SrCrMnO4 (Pmmn)

The starting structure is that of BaCr2O4 (Pmmn), with the Cr on one of its sites replaced by Mn, and Ba replaced by Sr.

VASP relaxed the atoms and the lattice in PBE+U, with PBE PAW potentials (O, Cr_pv, Mn_pv, Sr_sv), a 520 eV cutoff, Gaussian smearing of 0.05 eV, U = 3.7 eV on Cr d, U = 3.9 eV on Mn d and 4×2×5 k-points along the computed cell's own vectors. r2SCAN was run once at that geometry, with no U, from the same starting spins. Its potential for Cr has the 3p shell in the core. The spins are collinear and spin–orbit coupling is left out, so no moment has an orbital part. An atom's moment is the part within a sphere round it, so the atoms' moments needn't add up to the cell's. In a test, such moments on V to Ni lay typically 0.2 to 0.4 μB from measured ordered moments. In a test, a search of spin orders like the one below ended with antiparallel spins for three in four known antiferromagnets, and with parallel ones for seven in eight ferromagnets.

Computing times, on virtual CPUs of a shared server
Method | k-points | Work | Runs | Total CPU time
PBE+U (VASP) | 4×2×5 | 1 cell of 28 atoms, relaxed | 6 | 4.8 h
r2SCAN (VASP) | 4×2×5 | 1 cell of 28 atoms, fixed geometry | 1 | 2.1 h
A total includes any relaxation, mostly from another method's geometry, and further runs for band edges, spin states, other properties or references, whose cells and meshes can differ.

A machine-learned potential finds that the relaxed structure, once disturbed, distorts and gains about 16 meV per atom or more. The PBE+U formation energy is against the pure elements, each relaxed by the same method but with no U on Cr or Mn. It includes the fitted corrections of Wang et al. (2021) that the Materials Project uses: −0.687 eV for each O, −1.999 eV for each Cr and −1.668 eV for each Mn. In a test on known compounds, such values lay typically 0.05 eV per atom from measured enthalpies, and over 0.18 in one case of ten. It doesn't show whether the crystal is stable against other compounds.

The crystal is orthorhombic (Pmmn). Its 28-atom cell in POSCAR format:
SrCrMnO4
1.0
6.1687 0 0
0 11.7848 0
0 0 5.1433
O Cr Mn Sr
16 4 4 4
Direct
0.5 0.1613 0.329
0.5 0.8387 0.329
0 0.3387 0.671
0 0.6613 0.671
0.5 0.3301 0.6856
0.5 0.6699 0.6856
0 0.1699 0.3144
0 0.8301 0.3144
0.2537 0.3502 0.1775
0.7463 0.6498 0.1775
0.7537 0.1498 0.8225
0.2463 0.8502 0.8225
0.2463 0.1498 0.8225
0.7537 0.8502 0.8225
0.7463 0.3502 0.1775
0.2537 0.6498 0.1775
0.25 0.25 0.5
0.75 0.75 0.5
0.75 0.25 0.5
0.25 0.75 0.5
0 0.2603 0.9984
0 0.7397 0.9984
0.5 0.2397 0.0016
0.5 0.7603 0.0016
0 0.5 0.3655
0.5 0 0.6345
0 0 0.0204
0.5 0.5 0.9796

Spin moments in μB, in the same order of atoms:
PBE+U: 0.00 0.00 0.00 0.00 0.02 −0.02 0.02 −0.02 −0.04 0.04 −0.04 0.04 −0.04 0.04 −0.04 0.04 2.92 −2.92 2.92 −2.92 −3.85 3.85 −3.85 3.85 0.00 0.00 0.00 0.00
r2SCAN: 0.00 0.00 0.00 0.00 0.02 −0.02 0.02 −0.02 −0.06 0.06 −0.06 0.06 −0.06 0.06 −0.06 0.06 2.85 −2.85 2.85 −2.85 −3.71 3.71 −3.71 3.71 0.00 0.00 0.00 0.00

Property | Method and value
Net spin moment of the 28-atom cell | PBE+U gives 0.00 μB, r2SCAN gives 0.00 μB
Formation energy | PBE+U gives −2.518 eV/atom
Volume | PBE+U gives 13.35 Å³ per atom

In PBE+U the state given has antiparallel spins that cancel, and a gap at the computed k-points. Its spins started with sizes of 4 μB on Cr and 5 μB on Mn. The crystal was first relaxed from a start with parallel spins, and two other patterns of signs were then tried at that geometry. The lower lay 17 meV per atom of Cr or Mn below the first state, so it was relaxed in its turn and is the one given. The first had parallel spins, with a net moment of 28.00 μB for this cell. An order that wasn't tried may lie lower. The relaxation kept the symmetry of the atoms and their starting spins. Any distortions of under 0.02 Å were then averaged out.